Computed properties of HfTi3C2 (P-3m1)

The starting structure is a calculated one from the Alexandria database (agm005697456).

Our DFT code relaxed the cell in PBEsol, with our DFT code's soft PAW datasets, plane waves to 420 eV, Gaussian smearing of 0.1 eV. That geometry also served for r2SCAN (VASP) and mBEEF (VASP). A copy was also relaxed with the machine-learned potential PET-OMat-S.

Computing times, on virtual CPUs of a shared Intel Xeon server
Method | k-points | One run
PBEsol (our DFT code) | 6×6×6 | 48 s on 2 CPUs
r2SCAN (VASP) | 6×6×6 | not given
mBEEF (VASP) | 6×6×6 | not given
HSE06 (our DFT code) | 6×6×6 | 60 s on 16 CPUs
PET-OMat-S | n/a | under 1 s on 1 CPU
PBEsol+DMFT (w2dynamics) | 6×6×6 | not given
One run is the wall time to compute the 12-atom cell from scratch, at fixed geometry with those k-points, plus any analysis of its bands, orbitals and charges, which differs between methods. DMFT's k-points and times are for primitive cells, which can have fewer atoms, and one run covers its bands and all the iterations of its loop.

The formation energy's elemental references include diamond-cubic C. mBEEF is a meta-GGA that was fitted to molecules, solids and adsorption together. The density of states is a broadened average over interpolated bands, and can be 20% or more from the value at the Fermi level itself.

Property | Method and value
Formation energy (eV/atom) | PBEsol gives −0.659, PET-OMat-S gives −0.654
Bulk modulus (GPa) | PBEsol gives 138, PET-OMat-S gives 130
Density of states within 0.4 eV of E_F (states/eV per atom) | PBEsol gives 0.83, r2SCAN gives 0.74, mBEEF gives 0.76
Shear modulus (GPa) | PBEsol gives 59, PET-OMat-S gives 50

The hybrid HSE06 in our DFT code disagrees on the density of states within 0.4 eV of E_F, giving 0.52 states/eV per atom.

At 0 K, PBEsol finds no imaginary vibration at the zone centre.

The crystal is trigonal (P-3m1). Its primitive cell in POSCAR format:
HfTi3C2
1.0
6.1729 0 0
-3.0865 5.3459 0
0 0 5.0049
C Ti Hf
4 6 2
Direct
0 0 0
0.5 0.5 0
0.5 0 0
0 0.5 0
0.3332 0.1666 0.7735
0.6668 0.8334 0.2265
0.8334 0.1666 0.7735
0.1666 0.8334 0.2265
0.8334 0.6668 0.7735
0.1666 0.3332 0.2265
0.6667 0.3333 0.2621
0.3333 0.6667 0.7379